Monoclinic Ta3VSe8 from first principles

The starting structure is that of TaSe2 (R-3m), with 1/4 of the Ta replaced by V in one ordered arrangement.

Structure relaxed by PBE+D3(BJ) in a DFT program.

Computing times, on virtual CPUs of a shared Intel Xeon (Granite Rapids) server
Method | k-points | One run
PBE+D3(BJ) | 9×9×3 | 63 s on 8 CPUs
r2SCAN | 9×9×3 | 2.9 min on 2 CPUs
HSE06 | 5×5×2 | 9.5 min on 2 CPUs
One run is the wall time to compute the 12-atom cell from scratch, at fixed geometry with those k-points, plus any analysis of its bands, orbitals and charges, which differs between methods.

The density of states is a broadened average over interpolated bands, and can be 20% or more from the value at the Fermi level itself.

data_Ta3VSe8
_symmetry_space_group_name_H-M 'C2/m'
_symmetry_Int_Tables_number 12
_cell_length_a 12.763
_cell_length_b 3.407
_cell_length_c 11.754
_cell_angle_alpha 90
_cell_angle_beta 98.86
_cell_angle_gamma 90
loop_
_atom_site_label
_atom_site_fract_x
_atom_site_fract_y
_atom_site_fract_z
V1 0 0 0.5
Se1 0.3707 0 0.0669
Se2 0.128 0 0.193
Se3 0.1354 0 0.6812
Se4 0.3685 0 0.5503
Ta1 0 0 0
Ta2 0.5003 0 0.2703

Method | Formation energy (eV/atom) | Volume per atom (Å³) | Density of states within 0.4 eV of E_F (states/eV per atom)
PBE+D3(BJ) | −0.765 | 21.04 | 0.43

It has no band gap in PBE+D3(BJ), and the states at the Fermi level are mainly Ta d, V d and Se p.